Relaxed structures: SnGeSb4Te8

In a sheet of SnGeSb4Te8, every Sb atom was replaced by Sc or Bi. Each began in the structure of SnGeSb4Te8, and the atoms and the in-plane lattice relaxed within its symmetry.

A sheet of SnGeSc4Te8, relaxed in PBE (VASP):
14
Lattice="7.1668 0 0 0 4.1386 0 0 0 24.1977" pbc="T T F"
Te 7.165 0 6.599
Te 3.582 2.069 6.597
Sc 2.385 0 8.145
Sc 5.968 2.069 8.141
Te 4.776 0 10.063
Te 1.194 2.069 10.057
Sc 0.005 0 11.945
Sc 3.58 2.069 11.95
Te 2.386 0 13.534
Te 5.972 2.069 13.524
Sn 4.771 0 16.376
Ge 1.213 2.069 16.508
Te 0.074 0 18.011
Te 3.515 2.069 18.052

A sheet of SnGeBi4Te8, relaxed in PBE (VASP):
14
Lattice="7.6057 0 0 0 4.3885 0 0 0 24.9221" pbc="T T F"
Te 7.599 0 6.668
Te 3.803 2.194 6.663
Bi 2.532 0 8.398
Bi 6.335 2.194 8.407
Te 5.059 0 10.497
Te 1.27 2.194 10.485
Bi 7.602 0 12.551
Bi 3.794 2.194 12.584
Te 2.512 0 14.347
Te 6.346 2.194 14.325
Sn 5.067 0 16.667
Ge 1.302 2.194 16.698
Te 0.125 0 18.104
Te 3.694 2.194 18.184
